Relaxed structures: TiNiAl2

In TiNiAl2, every Ni atom was replaced by Co or Pt. Each began in the structure of TiNiAl2, and the atoms and the lattice relaxed within its symmetry.

TiNiAl2 (P4/mmm), relaxed in r2SCAN (VASP):
{"group": "P4/mmm", "cell": {"a": 2.846, "c": 6.825}, "sites": [["Al", "2h", 0.5, 0.5, 0.2891], ["Ni", "1b", 0, 0, 0.5], ["Ti", "1a", 0, 0, 0]]}

TiNiAl2 (P4/mmm), relaxed in LDA (VASP):
{"group": "P4/mmm", "cell": {"a": 2.803, "c": 6.788}, "sites": [["Al", "2h", 0.5, 0.5, 0.2876], ["Ni", "1b", 0, 0, 0.5], ["Ti", "1a", 0, 0, 0]]}

TiNiAl2 (P4/mmm), relaxed in MS-PBEl (VASP):
{"group": "P4/mmm", "cell": {"a": 2.858, "c": 6.865}, "sites": [["Al", "2h", 0.5, 0.5, 0.2892], ["Ni", "1b", 0, 0, 0.5], ["Ti", "1a", 0, 0, 0]]}

TiPtAl2 (P4/mmm), relaxed in PBEsol (GPAW):
{"group": "P4/mmm", "cell": {"a": 2.898, "c": 7.187}, "sites": [["Al", "2h", 0.5, 0.5, 0.2669], ["Pt", "1b", 0, 0, 0.5], ["Ti", "1a", 0, 0, 0]]}

TiPtAl2 (P4/mmm), relaxed in LDA (VASP):
{"group": "P4/mmm", "cell": {"a": 2.876, "c": 7.122}, "sites": [["Al", "2h", 0.5, 0.5, 0.2659], ["Pt", "1b", 0, 0, 0.5], ["Ti", "1a", 0, 0, 0]]}

TiPtAl2 (P4/mmm), relaxed in MS-PBEl (VASP):
{"group": "P4/mmm", "cell": {"a": 2.911, "c": 7.224}, "sites": [["Al", "2h", 0.5, 0.5, 0.2703], ["Pt", "1b", 0, 0, 0.5], ["Ti", "1a", 0, 0, 0]]}

TiPtAl2 (P4/mmm), held on the lattice of TiNiAl2, relaxed in r2SCAN (VASP):
{"group": "P4/mmm", "cell": {"a": 2.846, "c": 6.825}, "sites": [["Al", "2h", 0.5, 0.5, 0.2643], ["Pt", "1b", 0, 0, 0.5], ["Ti", "1a", 0, 0, 0]]}

TiPtAl2 (P4/mmm), held on the lattice of TiNiAl2, relaxed in PBEsol (GPAW):
{"group": "P4/mmm", "cell": {"a": 2.832, "c": 6.853}, "sites": [["Al", "2h", 0.5, 0.5, 0.2625], ["Pt", "1b", 0, 0, 0.5], ["Ti", "1a", 0, 0, 0]]}

TiPtAl2 (P4/mmm), held on the lattice of TiNiAl2, relaxed in LDA (VASP):
{"group": "P4/mmm", "cell": {"a": 2.803, "c": 6.792}, "sites": [["Al", "2h", 0.5, 0.5, 0.2609], ["Pt", "1b", 0, 0, 0.5], ["Ti", "1a", 0, 0, 0]]}

TiPtAl2 (P4/mmm), held on the lattice of TiNiAl2, relaxed in MS-PBEl (VASP):
{"group": "P4/mmm", "cell": {"a": 2.858, "c": 6.865}, "sites": [["Al", "2h", 0.5, 0.5, 0.2658], ["Pt", "1b", 0, 0, 0.5], ["Ti", "1a", 0, 0, 0]]}
